Relaxed structures: AgNCO

In AgNCO, one O atom in 6 was replaced by P or Se. All runs used one cell of 24 atoms, in which the atoms and the lattice relaxed.

AgNCO (R-3), relaxed in PBEsol0:
{"group": "R-3", "cell": {"a": 15.54, "c": 5.674}, "sites": [["Ag", "18f", 0.0507, 0.85, 0.0146], ["C", "18f", 0.0543, 0.2139, 0.2633], ["N", "18f", 0.0586, 0.2458, 0.4515], ["O", "18f", 0.0537, 0.4503, 0.3142]]}

P substituting for O in AgNCO (R-3), 1 in 6, spin-polarized, relaxed in r2SCAN:
24
Lattice="-0.067 0.0357 5.6619 7.919 4.6974 1.8214 -7.8228 4.4495 2.0106" pbc="T T T"
C -0.832 2.828 1.494
O 2.741 2.935 1.929
Ag 5.157 3.817 1.85
N -1.071 3.285 2.551
N 2.404 2.569 3.054
C -4.876 3.881 3.573
O -1.305 3.755 3.663
O 4.177 5.584 3.719
Ag -0.64 6.303 3.934
Ag 2.072 7.265 3.947
C 2.069 2.225 4.128
N -4.435 3.732 4.652
N 4.628 5.441 4.851
C -2.139 6.867 5.402
P 1.26 5.365 5.481
Ag -1.978 1.855 5.621
Ag 0.666 2.939 5.649
O -3.975 3.548 5.776
C 5.033 5.312 5.948
N -2.417 6.518 6.49
N 0.946 6.062 6.942
O -2.706 6.146 7.626
Ag -5.175 5.327 7.676
C 0.747 6.631 7.972

P substituting for O in AgNCO (R-3), 1 in 6, spin-polarized, relaxed in PBEsol:
24
Lattice="-0.0324 0.049 5.6378 8.0541 4.6444 1.8751 -7.9483 4.427 1.9633" pbc="T T T"
C -0.825 2.815 1.406
Ag 5.318 3.764 1.86
O 2.83 2.886 1.956
N -1.054 3.282 2.473
N 2.476 2.547 3.076
C -4.962 3.823 3.484
O -1.276 3.752 3.579
O 4.247 5.558 3.799
Ag -0.581 6.308 4.026
Ag 2.091 7.186 4.002
C 2.115 2.223 4.16
N -4.465 3.704 4.554
N 4.714 5.419 4.918
C -2.149 6.835 5.353
P 1.26 5.309 5.526
Ag -1.934 1.838 5.575
Ag 0.708 2.898 5.612
O -3.957 3.564 5.655
C 5.152 5.288 6.013
N -2.499 6.506 6.437
N 0.98 5.972 7.011
Ag -5.281 5.287 7.615
O -2.848 6.157 7.556
C 0.819 6.525 8.067

Se substituting for O in AgNCO (R-3), 1 in 6, relaxed in r2SCAN:
24
Lattice="-0.0595 -0.0292 5.784 7.9604 4.8334 1.8224 -7.7193 4.3602 1.9868" pbc="T T T"
C -0.827 2.788 1.503
Ag 5.141 3.862 1.793
O 2.711 2.944 2.002
N -0.944 3.3 2.555
N 2.38 2.527 3.109
C -4.726 3.851 3.535
O -1.053 3.82 3.664
O 4.275 5.729 3.837
Ag -0.511 6.328 3.985
Ag 2.126 7.447 3.963
C 2.042 2.13 4.165
N -4.31 3.705 4.624
N 4.715 5.551 4.97
C -2.072 6.882 5.392
Se 1.508 5.227 5.578
Ag 0.588 2.647 5.709
Ag -2.05 1.711 5.841
O -3.875 3.535 5.762
C 5.082 5.373 6.073
N -2.358 6.56 6.485
N 1.087 6.054 7.108
O -2.653 6.207 7.629
Ag -4.971 5.199 7.71
C 0.877 6.594 8.128

Se substituting for O in AgNCO (R-3), 1 in 6, relaxed in PBEsol:
24
Lattice="-0.0442 -0.0473 5.7858 8.0339 4.8013 1.8295 -7.7844 4.337 1.9526" pbc="T T T"
C -0.814 2.773 1.417
Ag 5.252 3.822 1.809
O 2.751 2.928 2.028
N -0.907 3.289 2.48
N 2.408 2.509 3.123
C -4.764 3.828 3.43
O -0.993 3.806 3.585
O 4.291 5.665 3.92
Ag -0.467 6.31 4.046
Ag 2.11 7.375 4.012
C 2.053 2.107 4.183
N -4.282 3.724 4.509
N 4.725 5.49 5.048
C -2.075 6.83 5.33
O -3.794 3.604 5.621
Se 1.495 5.185 5.616
Ag 0.614 2.617 5.675
Ag -2.013 1.661 5.827
C 5.105 5.31 6.158
N -2.419 6.521 6.421
N 1.103 5.961 7.178
O -2.761 6.186 7.549
Ag -5.068 5.112 7.624
C 0.914 6.477 8.224

Se substituting for O in AgNCO (R-3), 1 in 6, relaxed in PBEsol0:
24
Lattice="-0.0391 -0.0288 5.7814 7.9513 4.8135 1.8498 -7.706 4.3566 1.9591" pbc="T T T"
C -0.819 2.784 1.476
Ag 5.148 3.814 1.781
O 2.723 2.889 2.02
N -0.889 3.298 2.521
N 2.385 2.488 3.116
C -4.723 3.847 3.499
O -0.953 3.821 3.618
O 4.291 5.755 3.909
Ag -0.474 6.28 4.037
Ag 2.142 7.386 3.996
C 2.044 2.107 4.166
N -4.297 3.7 4.574
N 4.714 5.558 5.031
C -2.057 6.885 5.371
Se 1.508 5.215 5.6
Ag 0.591 2.657 5.674
O -3.858 3.536 5.695
Ag -2.059 1.703 5.869
C 5.075 5.361 6.123
N -2.372 6.588 6.453
N 1.103 6.025 7.138
O -2.696 6.265 7.584
Ag -4.964 5.18 7.678
C 0.912 6.554 8.156

Se substituting for O in AgNCO (R-3), 1 in 6, relaxed in HSE06:
24
Lattice="-0.0465 -0.0269 5.8593 8.1667 4.9453 1.8686 -8.0072 4.6216 1.9954" pbc="T T T"
C -0.889 2.943 1.464
Ag 5.354 3.968 1.851
O 2.718 2.984 2.137
N -0.964 3.468 2.506
N 2.401 2.582 3.24
C -4.94 4.057 3.497
O -1.032 4.002 3.598
O 4.396 5.878 4.047
Ag 2.111 7.696 4.042
Ag -0.57 6.545 4.076
C 2.085 2.201 4.3
N -4.502 3.9 4.569
N 4.816 5.7 5.171
C -2.179 7.206 5.408
O -4.052 3.727 5.685
Se 1.448 5.475 5.686
Ag 0.632 2.8 5.816
Ag -2.114 1.833 5.917
C 5.195 5.523 6.264
N -2.487 6.889 6.489
N 1.061 6.284 7.243
O -2.802 6.549 7.617
Ag -5.223 5.457 7.793
C 0.89 6.814 8.265
